Relaxed structures: NiAl

In NiAl, every Al atom was replaced by Si or Ge. Each began in the structure of NiAl, and the atoms and the lattice relaxed within its symmetry.

NiAl (Imma), relaxed in PBEsol (our DFT code):
{"group": "Imma", "cell": {"a": 3.417, "b": 3.513, "c": 7.9}, "sites": [["Al", "4e", 0, 0.25, 0.3764], ["Ni", "4e", 0, 0.25, 0.8751]]}

NiAl (Imma), relaxed in GAM (VASP) (doubtful: it relaxed to a cell whose proportions differ from the given one's by over 8%):
{"group": "Imma", "cell": {"a": 3.204, "b": 3.764, "c": 8.08}, "sites": [["Al", "4e", 0, 0.25, 0.1191], ["Ni", "4e", 0, 0.25, 0.6238]]}

NiAl (Imma), relaxed in r2SCAN (our DFT code) (doubtful: it relaxed to a cell whose proportions differ from the given one's by over 8%):
{"group": "Imma", "cell": {"a": 3.234, "b": 3.678, "c": 7.987}, "sites": [["Al", "4e", 0, 0.25, 0.1193], ["Ni", "4e", 0, 0.25, 0.6239]]}

NiAl (Imma), relaxed in HSE06 (our DFT code):
{"group": "Imma", "cell": {"a": 3.361, "b": 3.529, "c": 8.02}, "sites": [["Al", "4e", 0, 0.25, 0.1227], ["Ni", "4e", 0, 0.25, 0.6243]]}

NiAl (Imma), relaxed in HISS (our DFT code):
{"group": "Imma", "cell": {"a": 3.328, "b": 3.516, "c": 8.02}, "sites": [["Al", "4e", 0, 0.25, 0.1224], ["Ni", "4e", 0, 0.25, 0.6242]]}

NiSi (I41/amd), unstable to distortion according to a learned potential, relaxed in PBEsol (our DFT code):
{"group": "I4_1/amd", "origin": 2, "cell": {"a": 3.445, "c": 7.433}, "sites": [["Ni", "4a", 0, 0.25, 0.875], ["Si", "4b", 0, 0.25, 0.375]]}

NiSi (I41/amd), unstable to distortion according to a learned potential, relaxed in GAM (VASP):
{"group": "I4_1/amd", "origin": 2, "cell": {"a": 3.413, "c": 7.305}, "sites": [["Ni", "4b", 0, 0.25, 0.375], ["Si", "4a", 0, 0.25, 0.875]]}

NiSi (I41/amd), unstable to distortion according to a learned potential, relaxed in r2SCAN (our DFT code):
{"group": "I4_1/amd", "origin": 2, "cell": {"a": 3.441, "c": 7.421}, "sites": [["Ni", "4a", 0, 0.25, 0.875], ["Si", "4b", 0, 0.25, 0.375]]}

NiSi (I41/amd), unstable to distortion according to a learned potential, relaxed in HSE06 (our DFT code):
{"group": "I4_1/amd", "origin": 2, "cell": {"a": 3.417, "c": 7.541}, "sites": [["Ni", "4b", 0, 0.25, 0.375], ["Si", "4a", 0, 0.25, 0.875]]}

NiSi (I41/amd), unstable to distortion according to a learned potential, relaxed in HISS (our DFT code):
{"group": "I4_1/amd", "origin": 2, "cell": {"a": 3.392, "c": 7.506}, "sites": [["Ni", "4b", 0, 0.25, 0.375], ["Si", "4a", 0, 0.25, 0.875]]}

NiGe (I41/amd), unstable to distortion according to a learned potential, relaxed in PBEsol (our DFT code):
{"group": "I4_1/amd", "origin": 2, "cell": {"a": 3.561, "c": 7.933}, "sites": [["Ge", "4a", 0, 0.25, 0.875], ["Ni", "4b", 0, 0.25, 0.375]]}

NiGe (I41/amd), unstable to distortion according to a learned potential, relaxed in GAM (VASP):
{"group": "I4_1/amd", "origin": 2, "cell": {"a": 3.581, "c": 7.844}, "sites": [["Ge", "4a", 0, 0.25, 0.875], ["Ni", "4b", 0, 0.25, 0.375]]}

NiGe (I41/amd), unstable to distortion according to a learned potential, relaxed in r2SCAN (our DFT code):
{"group": "I4_1/amd", "origin": 2, "cell": {"a": 3.563, "c": 7.988}, "sites": [["Ge", "4b", 0, 0.25, 0.375], ["Ni", "4a", 0, 0.25, 0.875]]}

NiGe (I41/amd), unstable to distortion according to a learned potential, relaxed in HSE06 (our DFT code):
{"group": "I4_1/amd", "origin": 2, "cell": {"a": 3.522, "c": 8.164}, "sites": [["Ge", "4b", 0, 0.25, 0.375], ["Ni", "4a", 0, 0.25, 0.875]]}

NiGe (I41/amd), unstable to distortion according to a learned potential, relaxed in HISS (our DFT code):
{"group": "I4_1/amd", "origin": 2, "cell": {"a": 3.489, "c": 8.156}, "sites": [["Ge", "4b", 0, 0.25, 0.375], ["Ni", "4a", 0, 0.25, 0.875]]}

NiSi (Imma), held on the lattice of NiAl, relaxed in PBEsol (our DFT code):
{"group": "Imma", "cell": {"a": 3.417, "b": 3.514, "c": 7.9}, "sites": [["Ni", "4e", 0, 0.25, 0.6236], ["Si", "4e", 0, 0.25, 0.1239]]}

NiSi (Imma), held on the lattice of NiAl, relaxed in GAM (VASP) (doubtful: it relaxed to a cell whose proportions differ from the given one's by over 8%):
{"group": "Imma", "cell": {"a": 3.204, "b": 3.764, "c": 8.08}, "sites": [["Ni", "4e", 0, 0.25, 0.6203], ["Si", "4e", 0, 0.25, 0.1223]]}

NiSi (Imma), held on the lattice of NiAl, relaxed in r2SCAN (our DFT code) (doubtful: it relaxed to a cell whose proportions differ from the given one's by over 8%):
{"group": "Imma", "cell": {"a": 3.235, "b": 3.68, "c": 7.994}, "sites": [["Ni", "4e", 0, 0.25, 0.6187], ["Si", "4e", 0, 0.25, 0.1203]]}

NiSi (Imma), held on the lattice of NiAl, relaxed in HSE06 (our DFT code):
{"group": "Imma", "cell": {"a": 3.362, "b": 3.528, "c": 8.017}, "sites": [["Ni", "4e", 0, 0.25, 0.6228], ["Si", "4e", 0, 0.25, 0.1226]]}

NiSi (Imma), held on the lattice of NiAl, relaxed in HISS (our DFT code):
{"group": "Imma", "cell": {"a": 3.325, "b": 3.519, "c": 8.019}, "sites": [["Ni", "4e", 0, 0.25, 0.8775], ["Si", "4e", 0, 0.25, 0.3779]]}
